NaSr2AcTe4 (P2/m)

The starting structure is a calculated one from the Alexandria database (agm004833087).

Structure relaxed by HSE06 in our DFT code. Relaxed separately: r2SCAN (our DFT code) and the machine-learned potential MACE-MPA-0.

Computing times, on virtual CPUs of a shared AMD EPYC server
Method | k-points | One run
HSE06 (our DFT code) | 2×4×2 | 65 s on 2 CPUs
r2SCAN (our DFT code) | 4×6×4 | 2.2 min on 1 CPU
MS-B86bl (VASP) | 4×6×4 | not given
mBJ (VASP) | 4×6×4 | not given
DSH (our DFT code) | 2×3×2 | 72 s on 2 CPUs
MACE-MPA-0 | n/a | under 1 s on 1 CPU
One run is the wall time to compute the 8-atom cell from scratch, at fixed geometry with those k-points, plus any analysis of its bands, orbitals and charges, which differs between methods. One run of DSH (our DFT code) leaves out the run for its permittivity. Semilocal runs correct the energies, forces and stresses of HSE06 (our DFT code) for a coarse k-mesh, and a single run's time leaves them out.

Spin-orbit coupling is left out of the properties listed below, though the crystal holds Ac and Te. The HSE06 k-mesh is coarse, which can put its gap about 0.05 eV off.

data_NaSr2AcTe4
_symmetry_space_group_name_H-M 'P2/m'
_symmetry_Int_Tables_number 10
_cell_length_a 8.113
_cell_length_b 4.749
_cell_length_c 8.159
_cell_angle_alpha 90
_cell_angle_beta 108.89
_cell_angle_gamma 90
loop_
_atom_site_label
_atom_site_fract_x
_atom_site_fract_y
_atom_site_fract_z
Na1 0 0 0
Sr1 0 0.5 0.5
Sr2 0.5 0 0.5
Te1 0.7504 0 0.2464
Te2 0.2526 0.5 0.2499
Ac1 0.5 0.5 0

Na has 6 Te at 3.28 to 3.36 Å; Sr has 6 Te at 3.33 to 3.36 Å; Ac has 6 Te at 3.29 to 3.34 Å.

Band gap (eV): HSE06 gives 1.87, r2SCAN gives 1.57
Formation energy (eV/atom): HSE06 gives −1.770, r2SCAN gives −1.841, MACE-MPA-0 gives −1.581
Volume per atom (Å³): HSE06 gives 37.18, r2SCAN gives 37.40, MACE-MPA-0 gives 37.55
Bulk modulus (GPa): MACE-MPA-0 gives 32
Harmonic-mean electron mass (m_e): r2SCAN gives 0.409
Harmonic-mean hole mass (m_e): r2SCAN gives 0.54

In HSE06 the gap is direct. LDA in the program VASP disagrees on the band gap, giving 0.94 eV. PBEsol in our DFT code disagrees on the band gap, giving 1.06 eV.

At 0 K, HSE06 finds no imaginary vibration at the zone centre.